Relaxed structures: ZrTe5

In ZrTe5, one Zr atom in 6 was replaced by Sc, Sn or Bi. All runs used one cell of 36 atoms, in which the atoms and the lattice relaxed.

Sc substituting for Zr in ZrTe5 (Cmcm), 1 in 6, relaxed in r2SCAN+D3(BJ) (our DFT code):
{"group": "Amm2", "cell": {"a": 13.668, "b": 11.987, "c": 14.885}, "sites": [["Sc", "2b", 0.5, 0, 0.8491], ["Te", "2a", 0, 0, 0.8352], ["Te", "2b", 0.5, 0, 0.4981], ["Te", "4c", 0.1011, 0, 0.098], ["Te", "4c", 0.1841, 0, 0.3782], ["Te", "4c", 0.3172, 0, 0.9566], ["Te", "4c", 0.3999, 0, 0.2342], ["Te", "4d", 0, 0.1666, 0.3352], ["Te", "4e", 0.5, 0.1675, 0.999], ["Te", "8f", 0.1007, 0.1666, 0.5987], ["Te", "8f", 0.1849, 0.1657, 0.8792], ["Te", "8f", 0.3159, 0.167, 0.4554], ["Te", "8f", 0.4001, 0.1684, 0.7319], ["Zr", "2a", 0, 0, 0.4851], ["Zr", "4d", 0, 0.1665, 0.9852], ["Zr", "4e", 0.5, 0.1683, 0.3495]]}

Sc substituting for Zr in ZrTe5 (Cmcm), 1 in 6, relaxed in rVV10 (our DFT code):
{"group": "Amm2", "cell": {"a": 13.861, "b": 12.159, "c": 14.852}, "sites": [["Sc", "2b", 0.5, 0, 0.848], ["Te", "2a", 0, 0, 0.8315], ["Te", "2b", 0.5, 0, 0.5018], ["Te", "4c", 0.1023, 0, 0.098], ["Te", "4c", 0.1841, 0, 0.3759], ["Te", "4c", 0.3176, 0, 0.9589], ["Te", "4c", 0.3988, 0, 0.2344], ["Te", "4d", 0, 0.1667, 0.3316], ["Te", "4e", 0.5, 0.1675, 0.0025], ["Te", "8f", 0.1016, 0.1666, 0.5988], ["Te", "8f", 0.1849, 0.1657, 0.877], ["Te", "8f", 0.316, 0.1669, 0.4577], ["Te", "8f", 0.399, 0.1682, 0.7324], ["Zr", "2a", 0, 0, 0.4847], ["Zr", "4d", 0, 0.1665, 0.9848], ["Zr", "4e", 0.5, 0.168, 0.3491]]}

Sc substituting for Zr in ZrTe5 (Cmcm), 1 in 6, relaxed in BEEF-vdW (VASP):
{"group": "Amm2", "cell": {"a": 13.925, "b": 12.133, "c": 15.545}, "sites": [["Sc", "2b", 0.5, 0, 0.8509], ["Te", "2a", 0, 0, 0.8387], ["Te", "2b", 0.5, 0, 0.4946], ["Te", "4c", 0.1003, 0, 0.0919], ["Te", "4c", 0.1836, 0, 0.38], ["Te", "4c", 0.3175, 0, 0.9552], ["Te", "4c", 0.4007, 0, 0.2401], ["Te", "4d", 0, 0.1667, 0.3387], ["Te", "4e", 0.5, 0.1682, 0.9959], ["Te", "8f", 0.0998, 0.1665, 0.5925], ["Te", "8f", 0.1842, 0.1657, 0.8811], ["Te", "8f", 0.3167, 0.167, 0.4537], ["Te", "8f", 0.4008, 0.1688, 0.7378], ["Zr", "2a", 0, 0, 0.4831], ["Zr", "4d", 0, 0.1666, 0.9835], ["Zr", "4e", 0.5, 0.1682, 0.351]]}

Sc substituting for Zr in ZrTe5 (Cmcm), 1 in 6, relaxed in r2SCAN+rVV10 (our DFT code):
{"group": "Amm2", "cell": {"a": 13.686, "b": 11.993, "c": 14.9}, "sites": [["Sc", "2b", 0.5, 0, 0.8496], ["Te", "2a", 0, 0, 0.8349], ["Te", "2b", 0.5, 0, 0.4984], ["Te", "4c", 0.1011, 0, 0.0975], ["Te", "4c", 0.1842, 0, 0.3781], ["Te", "4c", 0.317, 0, 0.9567], ["Te", "4c", 0.3999, 0, 0.2346], ["Te", "4d", 0, 0.1667, 0.3349], ["Te", "4e", 0.5, 0.1676, 0.9994], ["Te", "8f", 0.1006, 0.1666, 0.5981], ["Te", "8f", 0.1849, 0.1657, 0.8791], ["Te", "8f", 0.3158, 0.1671, 0.4555], ["Te", "8f", 0.4001, 0.1685, 0.7324], ["Zr", "2a", 0, 0, 0.4846], ["Zr", "4d", 0, 0.1666, 0.9848], ["Zr", "4e", 0.5, 0.1683, 0.3499]]}

Sc substituting for Zr in ZrTe5 (Cmcm), 1 in 6, relaxed in HSE06+D3(BJ) (our DFT code):
{"group": "Amm2", "cell": {"a": 13.368, "b": 11.745, "c": 14.16}, "sites": [["Sc", "2b", 0.5, 0, 0.8452], ["Te", "2a", 0, 0, 0.8289], ["Te", "2b", 0.5, 0, 0.5045], ["Te", "4c", 0.1032, 0, 0.102], ["Te", "4c", 0.1856, 0, 0.3751], ["Te", "4c", 0.3165, 0, 0.9599], ["Te", "4c", 0.3975, 0, 0.2307], ["Te", "4d", 0, 0.1665, 0.3287], ["Te", "4e", 0.5, 0.1676, 0.0047], ["Te", "8f", 0.1027, 0.1666, 0.6031], ["Te", "8f", 0.1867, 0.1658, 0.8761], ["Te", "8f", 0.3156, 0.167, 0.4591], ["Te", "8f", 0.3975, 0.1679, 0.7292], ["Zr", "2a", 0, 0, 0.485], ["Zr", "4d", 0, 0.1668, 0.985], ["Zr", "4e", 0.5, 0.1673, 0.347]]}

Sn substituting for Zr in ZrTe5 (Cmcm), 1 in 6, relaxed in r2SCAN+D3(BJ) (our DFT code):
{"group": "Amm2", "cell": {"a": 13.716, "b": 12.109, "c": 14.986}, "sites": [["Sn", "2b", 0.5, 0, 0.8418], ["Te", "2a", 0, 0, 0.8385], ["Te", "2b", 0.5, 0, 0.5014], ["Te", "4c", 0.103, 0, 0.0966], ["Te", "4c", 0.1841, 0, 0.3805], ["Te", "4c", 0.3062, 0, 0.9624], ["Te", "4c", 0.4015, 0, 0.2318], ["Te", "4d", 0, 0.1668, 0.3384], ["Te", "4e", 0.5, 0.1685, 0.9951], ["Te", "8f", 0.1001, 0.1664, 0.5993], ["Te", "8f", 0.1833, 0.1662, 0.8807], ["Te", "8f", 0.3144, 0.1664, 0.4561], ["Te", "8f", 0.4011, 0.1969, 0.7233], ["Zr", "2a", 0, 0, 0.4865], ["Zr", "4d", 0, 0.1661, 0.9876], ["Zr", "4e", 0.5, 0.1646, 0.3545]]}

Sn substituting for Zr in ZrTe5 (Cmcm), 1 in 6, relaxed in rVV10 (our DFT code):
{"group": "Amm2", "cell": {"a": 13.9, "b": 12.301, "c": 14.968}, "sites": [["Sn", "2b", 0.5, 0, 0.8383], ["Te", "2a", 0, 0, 0.8355], ["Te", "2b", 0.5, 0, 0.5054], ["Te", "4c", 0.1043, 0, 0.0973], ["Te", "4c", 0.1839, 0, 0.3781], ["Te", "4c", 0.3068, 0, 0.9647], ["Te", "4c", 0.4006, 0, 0.2324], ["Te", "4d", 0, 0.1669, 0.3355], ["Te", "4e", 0.5, 0.1683, 0.9978], ["Te", "8f", 0.101, 0.1664, 0.5996], ["Te", "8f", 0.1836, 0.166, 0.8784], ["Te", "8f", 0.3139, 0.1662, 0.4583], ["Te", "8f", 0.4001, 0.1984, 0.7228], ["Zr", "2a", 0, 0, 0.4862], ["Zr", "4d", 0, 0.1657, 0.9875], ["Zr", "4e", 0.5, 0.1641, 0.356]]}

Sn substituting for Zr in ZrTe5 (Cmcm), 1 in 6, relaxed in BEEF-vdW (VASP):
{"group": "Amm2", "cell": {"a": 13.989, "b": 12.285, "c": 15.743}, "sites": [["Sn", "2b", 0.5, 0, 0.8463], ["Te", "2a", 0, 0, 0.8433], ["Te", "2b", 0.5, 0, 0.4957], ["Te", "4c", 0.1018, 0, 0.0901], ["Te", "4c", 0.1843, 0, 0.3829], ["Te", "4c", 0.3045, 0, 0.9607], ["Te", "4c", 0.4023, 0, 0.2385], ["Te", "4d", 0, 0.1674, 0.3428], ["Te", "4e", 0.5, 0.1725, 0.9929], ["Te", "8f", 0.0992, 0.1659, 0.5923], ["Te", "8f", 0.1819, 0.1663, 0.8832], ["Te", "8f", 0.3159, 0.1663, 0.4541], ["Te", "8f", 0.402, 0.1987, 0.7285], ["Zr", "2a", 0, 0, 0.4841], ["Zr", "4d", 0, 0.1663, 0.9862], ["Zr", "4e", 0.5, 0.1648, 0.3551]]}

Sn substituting for Zr in ZrTe5 (Cmcm), 1 in 6, relaxed in r2SCAN+rVV10 (our DFT code):
{"group": "Amm2", "cell": {"a": 13.733, "b": 12.112, "c": 14.992}, "sites": [["Sn", "2b", 0.5, 0, 0.8422], ["Te", "2a", 0, 0, 0.8379], ["Te", "2b", 0.5, 0, 0.502], ["Te", "4c", 0.103, 0, 0.0961], ["Te", "4c", 0.1842, 0, 0.3803], ["Te", "4c", 0.3061, 0, 0.9624], ["Te", "4c", 0.4016, 0, 0.2323], ["Te", "4d", 0, 0.1667, 0.3379], ["Te", "4e", 0.5, 0.1684, 0.9957], ["Te", "8f", 0.1001, 0.1664, 0.5988], ["Te", "8f", 0.1835, 0.1662, 0.8804], ["Te", "8f", 0.3142, 0.1664, 0.4564], ["Te", "8f", 0.4011, 0.197, 0.7239], ["Zr", "2a", 0, 0, 0.486], ["Zr", "4d", 0, 0.1661, 0.9871], ["Zr", "4e", 0.5, 0.1645, 0.3551]]}

Sn substituting for Zr in ZrTe5 (Cmcm), 1 in 6, relaxed in HSE06+D3(BJ) (our DFT code):
{"group": "Amm2", "cell": {"a": 13.431, "b": 11.833, "c": 14.262}, "sites": [["Sn", "2b", 0.5, 0, 0.8358], ["Te", "2a", 0, 0, 0.8308], ["Te", "2b", 0.5, 0, 0.5118], ["Te", "4c", 0.1047, 0, 0.1006], ["Te", "4c", 0.1838, 0, 0.376], ["Te", "4c", 0.3089, 0, 0.9666], ["Te", "4c", 0.4003, 0, 0.2294], ["Te", "4d", 0, 0.1662, 0.3308], ["Te", "4e", 0.5, 0.1649, 0.0012], ["Te", "8f", 0.1021, 0.1668, 0.6031], ["Te", "8f", 0.1861, 0.1654, 0.877], ["Te", "8f", 0.3117, 0.1662, 0.4596], ["Te", "8f", 0.3994, 0.1982, 0.7197], ["Zr", "2a", 0, 0, 0.4863], ["Zr", "4d", 0, 0.1659, 0.9863], ["Zr", "4e", 0.5, 0.1641, 0.358]]}

Bi substituting for Zr in ZrTe5 (Cmcm), 1 in 6, relaxed in r2SCAN+D3(BJ) (our DFT code):
{"group": "Amm2", "cell": {"a": 13.725, "b": 12.126, "c": 14.964}, "sites": [["Bi", "2b", 0.5, 0, 0.8444], ["Te", "2a", 0, 0, 0.8395], ["Te", "2b", 0.5, 0, 0.4967], ["Te", "4c", 0.1022, 0, 0.0985], ["Te", "4c", 0.185, 0, 0.38], ["Te", "4c", 0.3041, 0, 0.9647], ["Te", "4c", 0.4003, 0, 0.2339], ["Te", "4d", 0, 0.1682, 0.3385], ["Te", "4e", 0.5, 0.1723, 0.9971], ["Te", "8f", 0.1, 0.1657, 0.5993], ["Te", "8f", 0.1831, 0.1656, 0.8813], ["Te", "8f", 0.316, 0.1661, 0.4542], ["Te", "8f", 0.3999, 0.1847, 0.7238], ["Zr", "2a", 0, 0, 0.4855], ["Zr", "4d", 0, 0.1662, 0.9886], ["Zr", "4e", 0.5, 0.1651, 0.3485]]}

Bi substituting for Zr in ZrTe5 (Cmcm), 1 in 6, relaxed in rVV10 (our DFT code):
{"group": "Amm2", "cell": {"a": 13.904, "b": 12.321, "c": 14.934}, "sites": [["Bi", "2b", 0.5, 0, 0.8415], ["Te", "2a", 0, 0, 0.8363], ["Te", "2b", 0.5, 0, 0.501], ["Te", "4c", 0.1036, 0, 0.0992], ["Te", "4c", 0.1847, 0, 0.3776], ["Te", "4c", 0.3052, 0, 0.9673], ["Te", "4c", 0.3993, 0, 0.234], ["Te", "4d", 0, 0.1682, 0.3355], ["Te", "4e", 0.5, 0.1719, 0.9997], ["Te", "8f", 0.1011, 0.1659, 0.5996], ["Te", "8f", 0.1837, 0.1653, 0.8789], ["Te", "8f", 0.3154, 0.1661, 0.4566], ["Te", "8f", 0.3987, 0.1871, 0.7231], ["Zr", "2a", 0, 0, 0.4855], ["Zr", "4d", 0, 0.1657, 0.9884], ["Zr", "4e", 0.5, 0.1643, 0.35]]}

Bi substituting for Zr in ZrTe5 (Cmcm), 1 in 6, relaxed in BEEF-vdW (VASP):
{"group": "Amm2", "cell": {"a": 14.002, "b": 12.288, "c": 15.697}, "sites": [["Bi", "2b", 0.5, 0, 0.8465], ["Te", "2a", 0, 0, 0.8442], ["Te", "2b", 0.5, 0, 0.492], ["Te", "4c", 0.1012, 0, 0.0923], ["Te", "4c", 0.1848, 0, 0.3822], ["Te", "4c", 0.303, 0, 0.9632], ["Te", "4c", 0.4011, 0, 0.2402], ["Te", "4d", 0, 0.1686, 0.3428], ["Te", "4e", 0.5, 0.1747, 0.9935], ["Te", "8f", 0.0991, 0.1654, 0.5927], ["Te", "8f", 0.1818, 0.1657, 0.8839], ["Te", "8f", 0.3173, 0.166, 0.4522], ["Te", "8f", 0.4008, 0.186, 0.7291], ["Zr", "2a", 0, 0, 0.4836], ["Zr", "4d", 0, 0.1663, 0.9872], ["Zr", "4e", 0.5, 0.165, 0.3495]]}

Bi substituting for Zr in ZrTe5 (Cmcm), 1 in 6, relaxed in r2SCAN+rVV10 (our DFT code):
{"group": "Amm2", "cell": {"a": 13.741, "b": 12.129, "c": 14.972}, "sites": [["Bi", "2b", 0.5, 0, 0.8447], ["Te", "2a", 0, 0, 0.8391], ["Te", "2b", 0.5, 0, 0.4972], ["Te", "4c", 0.1023, 0, 0.0981], ["Te", "4c", 0.1851, 0, 0.3798], ["Te", "4c", 0.3042, 0, 0.9648], ["Te", "4c", 0.4003, 0, 0.2344], ["Te", "4d", 0, 0.1681, 0.338], ["Te", "4e", 0.5, 0.1723, 0.9976], ["Te", "8f", 0.1, 0.1658, 0.5988], ["Te", "8f", 0.1833, 0.1656, 0.8811], ["Te", "8f", 0.3159, 0.1662, 0.4544], ["Te", "8f", 0.3999, 0.1848, 0.7242], ["Zr", "2a", 0, 0, 0.4851], ["Zr", "4d", 0, 0.1662, 0.9881], ["Zr", "4e", 0.5, 0.1651, 0.349]]}

Bi substituting for Zr in ZrTe5 (Cmcm), 1 in 6, relaxed in HSE06+D3(BJ) (our DFT code):
{"group": "Amm2", "cell": {"a": 13.458, "b": 11.846, "c": 14.208}, "sites": [["Bi", "2b", 0.5, 0, 0.8424], ["Te", "2a", 0, 0, 0.8307], ["Te", "2b", 0.5, 0, 0.5067], ["Te", "4c", 0.1038, 0, 0.102], ["Te", "4c", 0.1852, 0, 0.3752], ["Te", "4c", 0.3061, 0, 0.9687], ["Te", "4c", 0.3988, 0, 0.2318], ["Te", "4d", 0, 0.1679, 0.3299], ["Te", "4e", 0.5, 0.1697, 0.0054], ["Te", "8f", 0.1018, 0.1661, 0.6025], ["Te", "8f", 0.1858, 0.1651, 0.8772], ["Te", "8f", 0.313, 0.1661, 0.458], ["Te", "8f", 0.3981, 0.1857, 0.7205], ["Zr", "2a", 0, 0, 0.4844], ["Zr", "4d", 0, 0.1661, 0.9865], ["Zr", "4e", 0.5, 0.1647, 0.3521]]}
